Relaxed structures: Zn4SSeTe2

The amount of Cu in Zn4SSeTe2 was varied, by putting it in place of one Zn atom (next to 2 Se and 2 Te) in cells of 32, 16 and 8 atoms. In each cell the atoms and the lattice relaxed.

Cu substituting for Zn (next to 2 Se and 2 Te) in Zn4SSeTe2 (Amm2), 6.25% Cu, relaxed in PBE (VASP):
{"group": "Imm2", "cell": {"a": 8.253, "b": 16.664, "c": 11.8}, "sites": [["Cu", "2a", 0, 0, 0.236], ["S", "4d", 0, 0.1251, 0.6266], ["S", "4d", 0, 0.3752, 0.6262], ["Se", "4d", 0, 0.1237, 0.1265], ["Se", "4d", 0, 0.3756, 0.1236], ["Te", "4c", 0.2419, 0, 0.373], ["Te", "4c", 0.2494, 0, 0.8763], ["Te", "8e", 0.2495, 0.2499, 0.3754], ["Zn", "2a", 0, 0, 0.7355], ["Zn", "2b", 0, 0.5, 0.2406], ["Zn", "2b", 0, 0.5, 0.7351], ["Zn", "4d", 0, 0.2494, 0.2381], ["Zn", "4d", 0, 0.2505, 0.7359], ["Zn", "8e", 0.2405, 0.1242, 0.5114], ["Zn", "8e", 0.2441, 0.3747, 0.5132]]}

Cu substituting for Zn (next to 2 Se and 2 Te) in Zn4SSeTe2 (Amm2), 12.5% Cu, relaxed in PBE (VASP):
16
Lattice="-4.1481 4.0982 5.9132 -4.1481 -4.0982 -5.9132 4.1481 -4.0982 5.9132" pbc="T T T"
S -2.075 -4.098 -1.498
Zn -2.09 -6.093 -0.151
Zn -2.09 -2.104 -0.151
Te 0 -6.145 1.463
Te -4.148 -2.116 1.502
Te 0 -2.052 1.463
Zn 0 -4.098 3.098
Zn -4.148 0 3.126
Zn 0 0 3.127
Se -2.094 -4.098 4.419
Se 2.094 -4.098 4.419
S -2.073 0 4.416
Zn -2.058 -1.995 5.762
Zn -2.058 1.995 5.762
Te 0 -1.983 7.415
Cu 0 0 9.046

Cu substituting for Zn (next to 2 Se and 2 Te) in Zn4SSeTe2 (Amm2), 25% Cu, relaxed in PBE (VASP):
8
Lattice="4.1085 0 0 0 4.0074 5.9911 0 -4.0074 5.9911" pbc="T T T"
Zn 0 0 3.178
S 2.054 0 4.469
Zn 2.054 -1.969 5.833
Zn 2.054 1.969 5.833
Te 0 -1.939 7.498
Te 0 1.939 7.498
Cu 0 0 9.183
Se 2.054 0 10.428
